Relaxed structures: Mo4Se3Te5

One point defect at a time was put into Mo4Se3Te5: Se vacancy (site 2 of 3); Mo vacancy (site 4 of 4); Te vacancy (site 3 of 5). The perfect cell has 24 atoms. Its lattice was held, and the atoms relaxed.

A neutral Se vacancy (site 2 of 3) in Mo4Se3Te5 (Cm), 24-atom cell, relaxed in rVV10:
23
Lattice="-1.2878 -3.5072 5.9285 1.2878 -3.5072 -5.9285 13.0284 1.7536 5.7497" pbc="T T T"
Te 2.566 -3.537 -3.534
Mo 3.867 -3.453 -1.105
Te 1.861 -5.261 -0.619
Te 1.798 -1.753 -0.612
Se 9.043 -3.508 -0.31
Mo 10.481 -1.754 0.948
Mo 3.279 -5.261 1.749
Mo 3.285 -1.753 1.655
Te 1.279 -3.477 2.395
Te 8.239 -5.261 2.59
Te 8.243 -1.754 2.58
Te 4.834 -3.507 3.171
Te 4.834 0 3.17
Te 11.81 -1.755 3.373
Mo 9.791 -3.506 4.048
Mo 9.792 -0.001 4.048
Mo 2.58 -3.561 4.824
Se 7.755 -3.507 5.619
Se 3.982 -1.753 6.076
Se 11.017 -3.505 6.318
Se 11.017 -0.002 6.318
Mo 9.188 -1.754 6.879
Te 10.52 -1.753 9.303

A neutral Mo vacancy (site 4 of 4) in Mo4Se3Te5 (Cm), 24-atom cell, relaxed in rVV10:
23
Lattice="-1.2878 -3.5072 5.9285 1.2878 -3.5072 -5.9285 13.0284 1.7536 5.7497" pbc="T T T"
Te 2.556 -3.519 -3.654
Mo 3.924 -3.517 -1.258
Te 1.868 -5.274 -0.716
Te 1.855 -1.769 -0.712
Se 9.014 -3.528 -0.07
Se 5.312 -1.768 0.041
Mo 3.29 -5.277 1.639
Mo 3.293 -1.76 1.635
Te 1.276 -3.513 2.283
Te 8.403 -1.828 2.536
Te 8.361 -5.3 2.803
Te 4.871 -3.518 3.043
Te 4.886 -0.017 3.062
Te 11.695 -1.828 3.299
Mo 9.719 -0.182 4.319
Mo 9.686 -3.359 4.452
Mo 2.641 -3.522 4.676
Se 7.427 -3.204 5.533
Se 4.017 -1.763 5.971
Se 11.346 -3.202 6.334
Se 10.898 0.005 6.569
Mo 9.208 -1.941 6.791
Te 10.314 -1.792 9.446

A neutral Te vacancy (site 3 of 5) in Mo4Se3Te5 (Cm), 24-atom cell, relaxed in rVV10:
23
Lattice="-1.2878 -3.5072 5.9285 1.2878 -3.5072 -5.9285 13.0284 1.7536 5.7497" pbc="T T T"
Te 2.506 -3.506 -3.592
Mo 3.935 -3.506 -1.266
Te 1.895 -5.232 -0.603
Te 1.895 -1.781 -0.604
Se 9.007 -3.508 -0.289
Se 5.303 -1.75 0.107
Mo 10.444 -1.756 0.978
Mo 3.292 -5.356 1.75
Mo 3.292 -1.658 1.75
Te 1.33 -3.507 2.322
Te 8.211 -5.27 2.621
Te 8.212 -1.746 2.622
Te 4.858 -3.506 3.134
Te 11.782 -1.756 3.401
Mo 9.762 -3.509 4.076
Mo 9.772 0 4.082
Mo 2.641 -3.506 4.751
Se 7.722 -3.508 5.644
Se 4.016 -1.756 6.035
Se 10.983 -3.508 6.346
Se 10.986 -0.001 6.351
Mo 9.155 -1.753 6.906
Te 10.498 -1.752 9.328
